Relaxed structures: Ga3AsSb2

In Ga3AsSb2, one Sb atom in 8 (site 1 of 2) was replaced by Sn or Te. All runs used one cell of 24 atoms, in which the atoms and the lattice relaxed.

Sn substituting for Sb (site 1 of 2) in Ga3AsSb2 (P3m1), 1 in 8, relaxed in PBE (VASP):
{"group": "P3m1", "cell": {"a": 8.555, "c": 10.569}, "sites": [["As", "1c", "2/3", "1/3", 0.9128], ["As", "3d", 0.1674, 0.3347, 0.9168], ["Ga", "1a", 0, 0, 0.3359], ["Ga", "1b", "1/3", "2/3", 0.9906], ["Ga", "1c", "2/3", "1/3", 0.6768], ["Ga", "3d", 0.1641, 0.3282, 0.6815], ["Ga", "3d", 0.3347, 0.1673, 0.9874], ["Ga", "3d", 0.5005, 0.0011, 0.3345], ["Sb", "1b", "1/3", "2/3", 0.2455], ["Sb", "3d", 0.0026, 0.5013, 0.5885], ["Sb", "3d", 0.3326, 0.1663, 0.2425], ["Sn", "1a", 0, 0, 0.5847]]}

Te substituting for Sb (site 1 of 2) in Ga3AsSb2 (P3m1), 1 in 8, relaxed in PBE (VASP):
{"group": "P3m1", "cell": {"a": 8.64, "c": 10.531}, "sites": [["As", "1c", "2/3", "1/3", 0.9202], ["As", "3d", 0.166, 0.332, 0.9197], ["Ga", "1a", 0, 0, 0.3241], ["Ga", "1b", "1/3", "2/3", 0.9834], ["Ga", "1c", "2/3", "1/3", 0.6846], ["Ga", "3d", 0.0017, 0.5008, 0.3321], ["Ga", "3d", 0.1728, 0.3455, 0.6845], ["Ga", "3d", 0.3339, 0.1669, 0.9849], ["Sb", "1b", "1/3", "2/3", 0.2415], ["Sb", "3d", 0.3359, 0.1679, 0.2433], ["Sb", "3d", 0.502, 0.004, 0.5877], ["Te", "1a", 0, 0, 0.5898]]}
